Monoclinic AgZnInTe3 from first principles

The starting structure is a calculated one, made by putting other elements into a structure from the Materials Project or the Crystallography Open Database and relaxing it with the learned potential PET-OMat.

Method
Structure relaxed by HSE06 in the program VASP. Also run on that structure: LDA+U (VASP; U = 7.5 eV on Zn d). Relaxed separately: r2SCAN (VASP).

Computing times, on virtual CPUs of a shared Intel Xeon server
Method | k-points | One run
HSE06 (VASP) | 3×2×3 | 5.3 min on 4 CPUs
r2SCAN (VASP) | 5×4×5 | 6.1 min on 2 CPUs
LDA+U (VASP) | 5×4×5 | 97 s on 1 CPU
One run is the wall time to compute the 6-atom cell from scratch, at fixed geometry with those k-points, plus any analysis of its bands, orbitals and charges, which differs between methods. Semilocal runs correct the energies, forces and stresses of HSE06 (VASP) for a coarse k-mesh, and a single run's time leaves them out.

Spin-orbit coupling is left out of the properties listed below, though the crystal holds Te. The HSE06 k-mesh is coarse, which can put its gap about 0.1 eV off.

Structure
The crystal is monoclinic (Cm). Its primitive cell in POSCAR format:
AgZnInTe3
1.0
0 4.4887 0
-2.7461 0 5.7945
7.4684 -2.2444 -0.0132
Zn Ag In Te
1 1 1 3
Direct
0.6591 0.6631 0.3182
0.9981 0.0004 0.9961
0.3295 0.3466 0.659
0.8233 0.0688 0.6467
0.5025 0.7499 0.005
0.1615 0.4354 0.3231

Zn has 4 Te at 2.63 to 2.70 Å; In has 4 Te at 2.76 to 2.84 Å; Ag has 4 Te at 2.78 to 2.83 Å.

Stability
At 0 K, PBEsol in the program GPAW finds no imaginary vibration at the zone centre.

Properties
Property | HSE06 | r2SCAN | LDA+U
Band gap (eV) | 1.00 | 0.53 | 0.04
Formation energy (eV/atom) | −0.468 | −0.424 | n/a
Volume per atom (Å³) | 32.35 | 32.14 | n/a
Harmonic-mean electron mass (m_e) | n/a | 0.076 | n/a

In HSE06 the gap is direct; the valence edge is mainly Te p. PBEsol in the program GPAW disagrees on the formation energy, giving −0.269 eV/atom.